Relaxed structures: CsCdBr3

In CsCdBr3, a fraction x of the Cs atoms was replaced by Rb. Every composition used one cell of 10 atoms with 2 of these sites, and the atoms and the lattice relaxed.

CsCdBr3 (Pm-3m), relaxed in rev-vdW-DF2 (CP2K):
{"group": "Pm-3m", "cell": {"a": 5.558}, "sites": [["Br", "3c", 0, 0.5, 0.5], ["Cd", "1b", 0.5, 0.5, 0.5], ["Cs", "1a", 0, 0, 0]]}

CsRbCd2Br6 (Fm-3m), unstable to distortion according to a learned potential, relaxed in r2SCAN (VASP):
{"group": "Fm-3m", "cell": {"a": 11.055}, "sites": [["Br", "24d", 0, 0.25, 0.25], ["Cd", "8c", 0.25, 0.25, 0.25], ["Cs", "4b", 0, 0, 0.5], ["Rb", "4a", 0, 0, 0]]}

CsRbCd2Br6 (Fm-3m), unstable to distortion according to a learned potential, relaxed in rev-vdW-DF2 (CP2K):
{"group": "Fm-3m", "cell": {"a": 11.081}, "sites": [["Br", "24d", 0, 0.25, 0.25], ["Cd", "8c", 0.25, 0.25, 0.25], ["Cs", "4b", 0, 0, 0.5], ["Rb", "4a", 0, 0, 0]]}

RbCdBr3 (Pm-3m), relaxed in r2SCAN (VASP):
{"group": "Pm-3m", "cell": {"a": 5.509}, "sites": [["Br", "3c", 0, 0.5, 0.5], ["Cd", "1b", 0.5, 0.5, 0.5], ["Rb", "1a", 0, 0, 0]]}

RbCdBr3 (Pm-3m), relaxed in rev-vdW-DF2 (CP2K):
{"group": "Pm-3m", "cell": {"a": 5.522}, "sites": [["Br", "3c", 0, 0.5, 0.5], ["Cd", "1b", 0.5, 0.5, 0.5], ["Rb", "1a", 0, 0, 0]]}
